Relaxed structures: BaO

In BaO, a fraction x of the Ba atoms was replaced by Ca. Every composition used one cell of 8 atoms with 4 of these sites, and the atoms and the lattice relaxed.

Ba3CaO4 (Pm-3m), unstable to distortion according to a learned potential, relaxed in r2SCAN (VASP):
{"group": "Pm-3m", "cell": {"a": 5.407}, "sites": [["Ba", "3c", 0, 0.5, 0.5], ["Ca", "1a", 0, 0, 0], ["O", "1b", 0.5, 0.5, 0.5], ["O", "3d", 0, 0, 0.5]]}

Ba3CaO4 (Pm-3m), unstable to distortion according to a learned potential, relaxed in PBEsol (Quantum ESPRESSO):
{"group": "Pm-3m", "cell": {"a": 5.38}, "sites": [["Ba", "3c", 0, 0.5, 0.5], ["Ca", "1a", 0, 0, 0], ["O", "1b", 0.5, 0.5, 0.5], ["O", "3d", 0, 0, 0.5]]}

BaCaO2 (P4/mmm), relaxed in PBEsol (Quantum ESPRESSO):
{"group": "P4/mmm", "cell": {"a": 3.699, "c": 5.209}, "sites": [["Ba", "1d", 0.5, 0.5, 0.5], ["Ca", "1a", 0, 0, 0], ["O", "1b", 0, 0, 0.5], ["O", "1c", 0.5, 0.5, 0]]}

BaCa3O4 (Pm-3m), unstable to distortion according to a learned potential, relaxed in r2SCAN (VASP):
{"group": "Pm-3m", "cell": {"a": 5.054}, "sites": [["Ba", "1b", 0.5, 0.5, 0.5], ["Ca", "3d", 0, 0, 0.5], ["O", "1a", 0, 0, 0], ["O", "3c", 0, 0.5, 0.5]]}
